Tetragonal SnSi7Ge8 from first principles

The starting structure is that of SiGe (F-43m), with 1/8 of the Si replaced by Sn in one ordered arrangement.

The geometry is from PBEsol (GPAW, 550 eV cutoff) under symmetry constraints. Single-point runs followed with the hybrid B3LYP (VASP). Values from the machine-learned potential PET-OMAD-S follow a separate relaxation.

Computing times, on virtual CPUs of a shared server
Method | k-points | One run
PBEsol (GPAW) | 6×6×1 | 2.3 min on 2 CPUs
GLLB-SC (GPAW) | 6×6×1 | 2.7 min on 2 CPUs
B3LYP (VASP) | 4×4×1 | not given
PET-OMAD-S | n/a | under 1 s on 1 CPU
One run is the wall time to compute the 16-atom cell from scratch, at fixed geometry with those k-points, plus any analysis of its bands, orbitals and charges, which differs between methods.

The hardness isn't simulated, but is estimated as 0.151 times the shear modulus, by Teter's empirical rule. In tests on known covalent crystals, that was typically within 20% of the measured hardness, and at times 50% off. It leaves out the hardening of real samples by alloying, dopants and other defects.

The crystal is tetragonal (P-4m2). Its primitive cell in fractional coordinates:
a, b, c = 3.978, 3.978, 22.474 Å; α, β, γ = 90°, 90°, 90°
Si 0 0 0.6222
Si 0.5 0.5 0.7444
Si 0 0 0.8668
Si 0 0 0.1332
Si 0.5 0.5 0.2556
Si 0 0 0.3778
Si 0.5 0.5 0.5
Ge 0 0.5 0.6833
Ge 0.5 0 0.8056
Ge 0 0.5 0.927
Ge 0.5 0 0.073
Ge 0 0.5 0.1944
Ge 0.5 0 0.3167
Ge 0 0.5 0.4389
Ge 0.5 0 0.5611
Sn 0.5 0.5 0

Property | Method and value
Band gap (eV) | PBEsol gives 0.21, B3LYP gives 1.47
Formation energy (eV/atom) | PBEsol gives 0.048, PET-OMAD-S gives 0.031
Volume per atom (Å³) | PBEsol gives 22.22, PET-OMAD-S gives 22.02
Bulk modulus (GPa) | PBEsol gives 78, PET-OMAD-S gives 72
Vickers hardness estimate (GPa) | PBEsol gives 7.9, PET-OMAD-S gives 6.2

The PBEsol gap is so narrow that the bands may be crossed or inverted.

At 0 K, PBEsol finds no imaginary vibration at the zone centre. In PBEsol it is unstable against its elements.